Relaxed structures: Li9BiSb2

Biaxial strain was applied to Li9BiSb2 in the (001) plane. Positive strain is tensile. Indices refer to the conventional cell of the ordered crystal (Immm). On the cubic axes of the simpler crystal in which Bi and Sb aren't told apart, (001) is of the type {110}. The atoms and the rest of the lattice relaxed, so that the only stress is the imposed one.

Li9BiSb2 (Immm), relaxed in HSE06:
{"group": "Immm", "cell": {"a": 4.648, "b": 6.553, "c": 13.935}, "sites": [["Bi", "2a", 0, 0, 0], ["Li", "2d", 0, 0.5, 0], ["Li", "4h", 0, 0.244, 0.5], ["Li", "4j", 0, 0.5, 0.3351], ["Li", "8l", 0, 0.2531, 0.1689], ["Sb", "4i", 0, 0, 0.3331]]}

Li9BiSb2 (Immm), -1.5% biaxial strain in the (001) plane, relaxed in HSE06:
{"group": "Immm", "cell": {"a": 4.578, "b": 6.454, "c": 13.97}, "sites": [["Bi", "2a", 0, 0, 0], ["Li", "2d", 0, 0.5, 0], ["Li", "4h", 0, 0.2445, 0.5], ["Li", "4j", 0, 0.5, 0.3348], ["Li", "8l", 0, 0.2532, 0.1688], ["Sb", "4i", 0, 0, 0.3332]]}

Li9BiSb2 (Immm), -1.5% biaxial strain in the (001) plane, relaxed in PBEsol:
{"group": "Immm", "cell": {"a": 4.563, "b": 6.43, "c": 13.921}, "sites": [["Bi", "2a", 0, 0, 0], ["Li", "2d", 0, 0.5, 0], ["Li", "4h", 0, 0.2442, 0.5], ["Li", "4j", 0, 0.5, 0.3347], ["Li", "8l", 0, 0.2533, 0.1689], ["Sb", "4i", 0, 0, 0.3331]]}

Li9BiSb2 (Immm), -1.5% biaxial strain in the (001) plane, relaxed in r2SCAN:
{"group": "Immm", "cell": {"a": 4.599, "b": 6.486, "c": 14.033}, "sites": [["Bi", "2a", 0, 0, 0], ["Li", "2d", 0, 0.5, 0], ["Li", "4h", 0, 0.2447, 0.5], ["Li", "4j", 0, 0.5, 0.3349], ["Li", "8l", 0, 0.2533, 0.1688], ["Sb", "4i", 0, 0, 0.3332]]}

Li9BiSb2 (Immm), -0.75% biaxial strain in the (001) plane, relaxed in HSE06:
{"group": "Immm", "cell": {"a": 4.613, "b": 6.504, "c": 13.953}, "sites": [["Bi", "2a", 0, 0, 0], ["Li", "2d", 0, 0.5, 0], ["Li", "4h", 0, 0.2443, 0.5], ["Li", "4j", 0, 0.5, 0.3349], ["Li", "8l", 0, 0.2532, 0.1689], ["Sb", "4i", 0, 0, 0.3331]]}

Li9BiSb2 (Immm), -0.75% biaxial strain in the (001) plane, relaxed in PBEsol:
{"group": "Immm", "cell": {"a": 4.598, "b": 6.479, "c": 13.905}, "sites": [["Bi", "2a", 0, 0, 0], ["Li", "2d", 0, 0.5, 0], ["Li", "4h", 0, 0.244, 0.5], ["Li", "4j", 0, 0.5, 0.3348], ["Li", "8l", 0, 0.2533, 0.1689], ["Sb", "4i", 0, 0, 0.3331]]}

Li9BiSb2 (Immm), -0.75% biaxial strain in the (001) plane, relaxed in r2SCAN:
{"group": "Immm", "cell": {"a": 4.634, "b": 6.536, "c": 14.017}, "sites": [["Bi", "2a", 0, 0, 0], ["Li", "2d", 0, 0.5, 0], ["Li", "4h", 0, 0.2444, 0.5], ["Li", "4j", 0, 0.5, 0.335], ["Li", "8l", 0, 0.2532, 0.1688], ["Sb", "4i", 0, 0, 0.3331]]}

Li9BiSb2 (Immm), +0.75% biaxial strain in the (001) plane, relaxed in HSE06:
{"group": "Immm", "cell": {"a": 4.683, "b": 6.602, "c": 13.919}, "sites": [["Bi", "2a", 0, 0, 0], ["Li", "2d", 0, 0.5, 0], ["Li", "4h", 0, 0.2435, 0.5], ["Li", "4j", 0, 0.5, 0.3352], ["Li", "8l", 0, 0.2529, 0.1689], ["Sb", "4i", 0, 0, 0.3331]]}

Li9BiSb2 (Immm), +0.75% biaxial strain in the (001) plane, relaxed in PBEsol:
{"group": "Immm", "cell": {"a": 4.667, "b": 6.577, "c": 13.872}, "sites": [["Bi", "2a", 0, 0, 0], ["Li", "2d", 0, 0.5, 0], ["Li", "4h", 0, 0.2433, 0.5], ["Li", "4j", 0, 0.5, 0.3351], ["Li", "8l", 0, 0.2531, 0.169], ["Sb", "4i", 0, 0, 0.3331]]}

Li9BiSb2 (Immm), +0.75% biaxial strain in the (001) plane, relaxed in r2SCAN:
{"group": "Immm", "cell": {"a": 4.704, "b": 6.634, "c": 13.985}, "sites": [["Bi", "2a", 0, 0, 0], ["Li", "2d", 0, 0.5, 0], ["Li", "4h", 0, 0.2435, 0.5], ["Li", "4j", 0, 0.5, 0.3353], ["Li", "8l", 0, 0.2527, 0.1689], ["Sb", "4i", 0, 0, 0.3331]]}

Li9BiSb2 (Immm), +1.5% biaxial strain in the (001) plane, relaxed in HSE06:
{"group": "Immm", "cell": {"a": 4.718, "b": 6.651, "c": 13.902}, "sites": [["Bi", "2a", 0, 0, 0], ["Li", "2d", 0, 0.5, 0], ["Li", "4h", 0, 0.243, 0.5], ["Li", "4j", 0, 0.5, 0.3354], ["Li", "8l", 0, 0.2526, 0.1689], ["Sb", "4i", 0, 0, 0.3331]]}

Li9BiSb2 (Immm), +1.5% biaxial strain in the (001) plane, relaxed in PBEsol:
{"group": "Immm", "cell": {"a": 4.702, "b": 6.626, "c": 13.855}, "sites": [["Bi", "2a", 0, 0, 0], ["Li", "2d", 0, 0.5, 0], ["Li", "4h", 0, 0.2429, 0.5], ["Li", "4j", 0, 0.5, 0.3353], ["Li", "8l", 0, 0.2528, 0.169], ["Sb", "4i", 0, 0, 0.333]]}

Li9BiSb2 (Immm), +1.5% biaxial strain in the (001) plane, relaxed in r2SCAN:
{"group": "Immm", "cell": {"a": 4.739, "b": 6.684, "c": 13.969}, "sites": [["Bi", "2a", 0, 0, 0], ["Li", "2d", 0, 0.5, 0], ["Li", "4h", 0, 0.2429, 0.5], ["Li", "4j", 0, 0.5, 0.3355], ["Li", "8l", 0, 0.2524, 0.1689], ["Sb", "4i", 0, 0, 0.3331]]}

Li9BiSb2 (Immm), +1.5% biaxial strain in the (001) plane, other dimensions held, relaxed in HSE06:
{"group": "Immm", "cell": {"a": 4.718, "b": 6.651, "c": 13.936}, "sites": [["Bi", "2a", 0, 0, 0], ["Li", "2d", 0, 0.5, 0], ["Li", "4h", 0, 0.243, 0.5], ["Li", "4j", 0, 0.5, 0.3354], ["Li", "8l", 0, 0.2527, 0.169], ["Sb", "4i", 0, 0, 0.3331]]}

Li9BiSb2 (Immm), +1.5% biaxial strain in the (001) plane, other dimensions held, relaxed in PBEsol:
{"group": "Immm", "cell": {"a": 4.702, "b": 6.626, "c": 13.888}, "sites": [["Bi", "2a", 0, 0, 0], ["Li", "2d", 0, 0.5, 0], ["Li", "4h", 0, 0.2429, 0.5], ["Li", "4j", 0, 0.5, 0.3353], ["Li", "8l", 0, 0.2529, 0.169], ["Sb", "4i", 0, 0, 0.3331]]}

Li9BiSb2 (Immm), +1.5% biaxial strain in the (001) plane, other dimensions held, relaxed in r2SCAN:
{"group": "Immm", "cell": {"a": 4.739, "b": 6.684, "c": 14.001}, "sites": [["Bi", "2a", 0, 0, 0], ["Li", "2d", 0, 0.5, 0], ["Li", "4h", 0, 0.2429, 0.5], ["Li", "4j", 0, 0.5, 0.3356], ["Li", "8l", 0, 0.2525, 0.169], ["Sb", "4i", 0, 0, 0.3331]]}
